Relaxed structures: PbZnTe2

In PbZnTe2, every Pb atom was replaced by Cd or Sn. Each began in the structure of PbZnTe2, and the atoms and the lattice relaxed within its symmetry.

PbZnTe2 (P3m1), relaxed in r2SCAN+rVV10 (our DFT code):
{"group": "P3m1", "cell": {"a": 4.329, "c": 16.926}, "sites": [["Pb", "1a", 0, 0, 0.5583], ["Pb", "1b", "1/3", "2/3", 0.9416], ["Te", "1b", "1/3", "2/3", 0.3522], ["Te", "1b", "1/3", "2/3", 0.6549], ["Te", "1c", "2/3", "1/3", 0.1474], ["Te", "1c", "2/3", "1/3", 0.8447], ["Zn", "1a", 0, 0, 0.3872], ["Zn", "1b", "1/3", "2/3", 0.1136]]}

PbZnTe2 (P3m1), relaxed in LDA (VASP):
{"group": "P3m1", "cell": {"a": 4.287, "c": 16.224}, "sites": [["Pb", "1a", 0, 0, 0.5608], ["Pb", "1b", "1/3", "2/3", 0.9394], ["Te", "1b", "1/3", "2/3", 0.3495], ["Te", "1b", "1/3", "2/3", 0.6621], ["Te", "1c", "2/3", "1/3", 0.1495], ["Te", "1c", "2/3", "1/3", 0.8375], ["Zn", "1a", 0, 0, 0.3881], ["Zn", "1b", "1/3", "2/3", 0.1131]]}

CdZnTe2 (P3m1), unstable to distortion according to a learned potential, relaxed in r2SCAN+rVV10 (our DFT code):
{"group": "P3m1", "cell": {"a": 4.463, "c": 15.57}, "sites": [["Cd", "1a", 0, 0, 0.5866], ["Cd", "1b", "1/3", "2/3", 0.9028], ["Te", "1b", "1/3", "2/3", 0.35], ["Te", "1b", "1/3", "2/3", 0.6377], ["Te", "1c", "2/3", "1/3", 0.1266], ["Te", "1c", "2/3", "1/3", 0.8465], ["Zn", "1a", 0, 0, 0.3815], ["Zn", "1b", "1/3", "2/3", 0.1683]]}

CdZnTe2 (P3m1), unstable to distortion according to a learned potential, relaxed in rVV10 (our DFT code):
{"group": "P3m1", "cell": {"a": 4.514, "c": 15.435}, "sites": [["Cd", "1a", 0, 0, 0.583], ["Cd", "1b", "1/3", "2/3", 0.9074], ["Te", "1b", "1/3", "2/3", 0.3483], ["Te", "1b", "1/3", "2/3", 0.6435], ["Te", "1c", "2/3", "1/3", 0.1178], ["Te", "1c", "2/3", "1/3", 0.843], ["Zn", "1a", 0, 0, 0.3913], ["Zn", "1b", "1/3", "2/3", 0.1656]]}

CdZnTe2 (P3m1), unstable to distortion according to a learned potential, relaxed in LDA (VASP):
{"group": "P3m1", "cell": {"a": 4.34, "c": 14.43}, "sites": [["Cd", "1a", 0, 0, 0.5801], ["Cd", "1b", "1/3", "2/3", 0.9184], ["Te", "1b", "1/3", "2/3", 0.345], ["Te", "1b", "1/3", "2/3", 0.6533], ["Te", "1c", "2/3", "1/3", 0.1057], ["Te", "1c", "2/3", "1/3", 0.8395], ["Zn", "1a", 0, 0, 0.3963], ["Zn", "1b", "1/3", "2/3", 0.1617]]}

SnZnTe2 (P3m1), relaxed in r2SCAN+rVV10 (our DFT code):
{"group": "P3m1", "cell": {"a": 4.275, "c": 16.784}, "sites": [["Sn", "1a", 0, 0, 0.5575], ["Sn", "1b", "1/3", "2/3", 0.9425], ["Te", "1b", "1/3", "2/3", 0.3522], ["Te", "1b", "1/3", "2/3", 0.6519], ["Te", "1c", "2/3", "1/3", 0.1478], ["Te", "1c", "2/3", "1/3", 0.8478], ["Zn", "1a", 0, 0, 0.3937], ["Zn", "1b", "1/3", "2/3", 0.1065]]}

SnZnTe2 (P3m1), relaxed in rVV10 (our DFT code):
{"group": "P3m1", "cell": {"a": 4.359, "c": 16.78}, "sites": [["Sn", "1a", 0, 0, 0.5611], ["Sn", "1b", "1/3", "2/3", 0.939], ["Te", "1b", "1/3", "2/3", 0.3498], ["Te", "1b", "1/3", "2/3", 0.6569], ["Te", "1c", "2/3", "1/3", 0.1502], ["Te", "1c", "2/3", "1/3", 0.8428], ["Zn", "1a", 0, 0, 0.3929], ["Zn", "1b", "1/3", "2/3", 0.1074]]}

SnZnTe2 (P3m1), relaxed in LDA (VASP):
{"group": "P3m1", "cell": {"a": 4.23, "c": 16.104}, "sites": [["Sn", "1a", 0, 0, 0.5601], ["Sn", "1b", "1/3", "2/3", 0.9401], ["Te", "1b", "1/3", "2/3", 0.3492], ["Te", "1b", "1/3", "2/3", 0.659], ["Te", "1c", "2/3", "1/3", 0.1506], ["Te", "1c", "2/3", "1/3", 0.8408], ["Zn", "1a", 0, 0, 0.3939], ["Zn", "1b", "1/3", "2/3", 0.1064]]}

CdZnTe2 (P3m1), held on the lattice of PbZnTe2, relaxed in r2SCAN+rVV10 (our DFT code):
{"group": "P3m1", "cell": {"a": 4.331, "c": 16.913}, "sites": [["Cd", "1a", 0, 0, 0.5675], ["Cd", "1b", "1/3", "2/3", 0.9132], ["Te", "1b", "1/3", "2/3", 0.3469], ["Te", "1b", "1/3", "2/3", 0.6267], ["Te", "1c", "2/3", "1/3", 0.1323], ["Te", "1c", "2/3", "1/3", 0.8515], ["Zn", "1a", 0, 0, 0.3853], ["Zn", "1b", "1/3", "2/3", 0.1765]]}

CdZnTe2 (P3m1), held on the lattice of PbZnTe2, relaxed in rVV10 (our DFT code):
{"group": "P3m1", "cell": {"a": 4.417, "c": 16.882}, "sites": [["Cd", "1a", 0, 0, 0.5729], ["Cd", "1b", "1/3", "2/3", 0.9085], ["Te", "1b", "1/3", "2/3", 0.3476], ["Te", "1b", "1/3", "2/3", 0.6352], ["Te", "1c", "2/3", "1/3", 0.127], ["Te", "1c", "2/3", "1/3", 0.845], ["Zn", "1a", 0, 0, 0.3905], ["Zn", "1b", "1/3", "2/3", 0.1734]]}

CdZnTe2 (P3m1), held on the lattice of PbZnTe2, relaxed in LDA (VASP):
{"group": "P3m1", "cell": {"a": 4.291, "c": 16.182}, "sites": [["Cd", "1a", 0, 0, 0.5684], ["Cd", "1b", "1/3", "2/3", 0.9079], ["Te", "1b", "1/3", "2/3", 0.3481], ["Te", "1b", "1/3", "2/3", 0.6332], ["Te", "1c", "2/3", "1/3", 0.1294], ["Te", "1c", "2/3", "1/3", 0.8436], ["Zn", "1a", 0, 0, 0.3923], ["Zn", "1b", "1/3", "2/3", 0.1771]]}
